Relaxed structures: ZrIBr2

In ZrIBr2, a fraction x of the I atoms was replaced by Cl. Every composition used one cell of 8 atoms with 2 of these sites, and the atoms and the lattice relaxed.

ZrIBr2 (Ama2), relaxed in vdW-DF-cx (SIESTA):
{"group": "Ama2", "cell": {"a": 6.23, "b": 6.648, "c": 12.066}, "sites": [["Br", "4b", 0.25, 0.3291, 0.0078], ["Br", "4b", 0.25, 0.3329, 0.6596], ["I", "4b", 0.25, 0.311, 0.3284], ["Zr", "4a", 0, 0, 0.0008]]}

Zr2IClBr4 (Pm), relaxed in rVV10 (our DFT code):
{"group": "Pm", "cell": {"a": 6.681, "b": 6.271, "c": 6.803, "beta": 117.52}, "sites": [["Br", "1a", 0.0141, 0, 0.6766], ["Br", "1a", 0.6691, 0, 0.9975], ["Br", "1b", 0.6789, 0.5, 0.6803], ["Br", "1b", 0.9853, 0.5, 0.32], ["Cl", "1b", 0.3019, 0.5, 0.985], ["I", "1a", 0.3592, 0, 0.3474], ["Zr", "2c", 0.0026, 0.2487, 0.0001]]}

Zr2IClBr4 (Pm), relaxed in HSE06+D3(BJ) (our DFT code):
{"group": "Pm", "cell": {"a": 6.584, "b": 6.189, "c": 6.702, "beta": 117.64}, "sites": [["Br", "1a", 0.0148, 0, 0.6771], ["Br", "1a", 0.6706, 0, 0.9992], ["Br", "1b", 0.6815, 0.5, 0.6847], ["Br", "1b", 0.9843, 0.5, 0.3151], ["Cl", "1b", 0.2985, 0.5, 0.9845], ["I", "1a", 0.3583, 0, 0.3471], ["Zr", "2c", 0.0028, 0.2431, 0.9996]]}

Zr2IClBr4 (Pm), relaxed in vdW-DF-cx (SIESTA):
{"group": "Pm", "cell": {"a": 6.553, "b": 6.163, "c": 6.676, "beta": 117.82}, "sites": [["Br", "1a", 0.0131, 0, 0.6759], ["Br", "1a", 0.6686, 0, 0.9973], ["Br", "1b", 0.6729, 0.5, 0.674], ["Br", "1b", 0.9871, 0.5, 0.3243], ["Cl", "1b", 0.3079, 0.5, 0.9873], ["I", "1a", 0.3611, 0, 0.3498], ["Zr", "2c", 0.0015, 0.2552, 0.9991]]}

ZrClBr2 (Ama2), relaxed in rVV10 (our DFT code):
{"group": "Ama2", "cell": {"a": 6.193, "b": 6.666, "c": 11.35}, "sites": [["Br", "4b", 0.25, 0.3304, 0.6666], ["Br", "4b", 0.25, 0.3364, 0.9944], ["Cl", "4b", 0.25, 0.3484, 0.3383], ["Zr", "4a", 0, 0, 0.9973]]}

ZrClBr2 (Ama2), relaxed in HSE06+D3(BJ) (our DFT code):
{"group": "Ama2", "cell": {"a": 6.088, "b": 6.588, "c": 11.222}, "sites": [["Br", "4b", 0.25, 0.3332, 0.6655], ["Br", "4b", 0.25, 0.3336, 0.9952], ["Cl", "4b", 0.25, 0.3492, 0.339], ["Zr", "4a", 0, 0, 0.9969]]}
